Relaxed structures: Ti4TaRu3Cu2

One point defect at a time was put into Ti4TaRu3Cu2: Ru-on-Ti antisite (site 3 of 4); Ta-on-Ti antisite (site 4 of 4); Ti-on-Ru antisite (next to 3 Ta and 5 Ti). The perfect cell has 30 atoms. Its lattice was held, and the atoms relaxed.

A neutral Ru-on-Ti antisite (site 3 of 4) in Ti4TaRu3Cu2 (Cm), 30-atom cell, relaxed in r2SCAN:
30
Lattice="0 7.5518 0 6.5401 -3.7759 0 -2.18 -1.2586 -8.8867" pbc="T T T"
Ta 4.347 2.509 -8.76
Ru 0.025 0.014 -8.047
Ru 4.364 -0.012 -8.005
Ru 2.172 3.786 -8.005
Ti 4.472 -2.56 -7.026
Ti 2.076 1.199 -7.025
Ti 0.018 5.153 -7.026
Ru 2.231 -1.283 -6.249
Ru 4.317 2.493 -6.19
Ru 0.004 2.574 -6.249
Ti 4.36 -0.011 -5.365
Ti 2.17 3.781 -5.365
Ru 0.015 0.009 -5.215
Cu 4.121 -2.4 -4.379
Cu 2.411 1.392 -4.392
Cu -0.017 4.769 -4.379
Ti 1.944 -1.126 -3.694
Ti -0.004 2.247 -3.694
Ti 4.569 2.638 -3.659
Ru 4.358 -0.005 -2.673
Ru 2.175 3.776 -2.673
Ru -0.009 -0.005 -2.434
Ti 4.347 -2.512 -1.789
Ti 2.191 1.265 -1.813
Ti -0.002 5.02 -1.789
Cu 2.171 -1.24 -0.988
Cu 0.012 2.5 -0.988
Cu 4.361 2.518 -0.956
Ta 4.384 -0.014 -0.015
Ta 2.18 3.803 -0.015

A neutral Ru-on-Ti antisite (site 3 of 4) in Ti4TaRu3Cu2 (Cm), 30-atom cell, relaxed in PBEsol:
30
Lattice="-0.0001 7.5084 -0.0001 6.5024 -3.7542 -0.0001 -2.1672 -1.2513 -8.8218" pbc="T T T"
Ta 4.325 2.497 -8.688
Ru 0.03 0.017 -7.987
Ru 4.339 -0.011 -7.944
Ru 2.16 3.763 -7.944
Ti 4.455 -2.551 -6.97
Ti 2.06 1.19 -6.971
Ti 0.018 5.134 -6.97
Ru 2.227 -1.28 -6.204
Ru 0.004 2.569 -6.204
Ru 4.283 2.473 -6.136
Ti 4.334 -0.014 -5.332
Ti 2.155 3.76 -5.332
Ru 0.013 0.007 -5.184
Cu 2.39 1.38 -4.361
Cu 4.101 -2.392 -4.344
Cu -0.021 4.748 -4.344
Ti 1.936 -1.125 -3.669
Ti -0.006 2.239 -3.669
Ti 4.537 2.619 -3.628
Ru 4.331 -0.005 -2.658
Ru 2.161 3.753 -2.658
Ru -0.007 -0.004 -2.42
Ti 4.326 -2.5 -1.773
Ti 2.176 1.256 -1.805
Ti -0.002 4.996 -1.773
Cu 2.16 -1.231 -0.987
Cu 0.014 2.486 -0.987
Cu 4.335 2.503 -0.947
Ta 4.359 -0.015 -0.015
Ta 2.167 3.783 -0.015

A neutral Ta-on-Ti antisite (site 4 of 4) in Ti4TaRu3Cu2 (Cm), 30-atom cell, relaxed in r2SCAN:
30
Lattice="0 7.5518 0 6.5401 -3.7759 0 -2.18 -1.2586 -8.8867" pbc="T T T"
Ta 2.171 -1.264 -8.877
Ta -0.001 2.527 -8.876
Ta -2.172 6.287 -8.876
Ru 0 0.015 -8.01
Ru 4.347 -0.007 -8.004
Ru 2.193 3.768 -8.01
Ti 4.36 -2.518 -7.085
Ti 2.18 1.259 -7.085
Ta 0 5.035 -7.082
Ru 2.187 -1.255 -6.185
Ru 0 2.509 -6.179
Ru 4.353 2.522 -6.179
Ti 0.001 -0.003 -5.322
Ti 4.363 0.002 -5.321
Ti 2.178 3.778 -5.322
Cu 4.365 -2.519 -4.413
Cu 2.181 1.264 -4.413
Cu -0.003 5.033 -4.351
Ti 2.186 -1.255 -3.604
Ti 0 2.511 -3.585
Ti 4.355 2.521 -3.585
Ru 0.003 -0.003 -2.656
Ru 4.359 -0.001 -2.656
Ru 2.179 3.78 -2.656
Ti 4.369 -2.523 -1.786
Ti 2.18 1.269 -1.786
Ti -0.01 5.029 -1.767
Cu 2.183 -1.257 -1.037
Cu 0 2.512 -0.962
Cu 4.355 2.52 -0.962

A neutral Ta-on-Ti antisite (site 4 of 4) in Ti4TaRu3Cu2 (Cm), 30-atom cell, relaxed in PBEsol:
30
Lattice="-0.0001 7.5084 -0.0001 6.5024 -3.7542 -0.0001 -2.1672 -1.2513 -8.8218" pbc="T T T"
Ta 2.154 -1.259 -8.808
Ta -0.002 2.519 -8.805
Ta -2.154 6.248 -8.805
Ru 0 0.022 -7.945
Ru 4.316 -0.011 -7.938
Ru 2.186 3.743 -7.945
Ti 4.336 -2.504 -7.035
Ti 2.167 1.252 -7.035
Ta 0 5.006 -7.035
Ru 2.178 -1.245 -6.136
Ru 0 2.49 -6.127
Ru 4.324 2.509 -6.127
Ti 0.002 -0.006 -5.29
Ti 4.341 0.003 -5.289
Ti 2.163 3.759 -5.29
Cu 4.342 -2.505 -4.388
Cu 2.169 1.259 -4.388
Cu -0.004 5.003 -4.319
Ti 2.175 -1.247 -3.583
Ti 0 2.495 -3.556
Ti 4.328 2.507 -3.556
Ru 0.004 -0.004 -2.641
Ru 4.333 -0.001 -2.641
Ru 2.166 3.76 -2.641
Ti 4.346 -2.51 -1.771
Ti 2.167 1.264 -1.771
Ti -0.012 4.999 -1.75
Cu 2.171 -1.25 -1.044
Cu 0 2.496 -0.951
Cu 4.329 2.506 -0.951

A neutral Ti-on-Ru antisite (next to 3 Ta and 5 Ti) in Ti4TaRu3Cu2 (Cm), 30-atom cell, relaxed in r2SCAN:
30
Lattice="0 7.5518 0 6.5401 -3.7759 0 -2.18 -1.2586 -8.8867" pbc="T T T"
Ta 2.22 -1.28 -8.877
Ta 4.317 2.492 -8.878
Ta 0.001 2.562 -8.877
Ti -0.002 -0.001 -8.036
Ru 4.363 0 -7.996
Ru 2.181 3.778 -7.996
Ti 4.371 -2.522 -7.092
Ti 2.17 1.253 -7.103
Ti 0.001 5.046 -7.092
Ru 2.189 -1.26 -6.159
Ru 0.003 2.526 -6.159
Ru 4.35 2.512 -6.159
Ti -0.005 -0.003 -5.305
Ti 4.365 -0.002 -5.336
Ti 2.181 3.781 -5.336
Cu 2.191 1.265 -4.473
Cu 4.347 -2.507 -4.441
Cu 0.002 5.018 -4.441
Ti 2.181 -1.259 -3.572
Ti 0 2.519 -3.572
Ti 4.361 2.518 -3.576
Ru -0.02 -0.011 -2.661
Ru 4.381 -0.012 -2.672
Ru 2.18 3.8 -2.672
Ti 4.36 -2.518 -1.791
Ti 2.178 1.258 -1.814
Ti -0.001 5.035 -1.791
Cu 2.18 -1.197 -0.914
Cu 0.053 2.487 -0.914
Cu 4.301 2.483 -0.928

A neutral Ti-on-Ru antisite (next to 3 Ta and 5 Ti) in Ti4TaRu3Cu2 (Cm), 30-atom cell, relaxed in PBEsol:
30
Lattice="-0.0001 7.5084 -0.0001 6.5024 -3.7542 -0.0001 -2.1672 -1.2513 -8.8218" pbc="T T T"
Ta 2.204 -1.271 -8.808
Ta 0.001 2.544 -8.808
Ta 4.295 2.48 -8.809
Ti -0.002 -0.001 -7.967
Ru 4.338 0 -7.929
Ru 2.169 3.757 -7.929
Ti 2.157 1.245 -7.055
Ti 4.347 -2.508 -7.042
Ti 0.001 5.019 -7.042
Ru 2.177 -1.253 -6.111
Ru 0.003 2.512 -6.111
Ru 4.325 2.497 -6.111
Ti -0.005 -0.003 -5.276
Ti 4.34 -0.001 -5.301
Ti 2.169 3.759 -5.301
Cu 4.323 -2.493 -4.406
Cu 2.177 1.257 -4.441
Cu 0.003 4.991 -4.406
Ti 4.336 2.504 -3.554
Ti 2.168 -1.251 -3.548
Ti 0 2.503 -3.548
Ru 4.354 -0.011 -2.656
Ru 2.168 3.777 -2.656
Ru -0.018 -0.011 -2.645
Ti 4.335 -2.504 -1.773
Ti 2.164 1.25 -1.801
Ti -0.001 5.006 -1.773
Cu 2.168 -1.195 -0.914
Cu 0.049 2.475 -0.914
Cu 4.279 2.471 -0.93
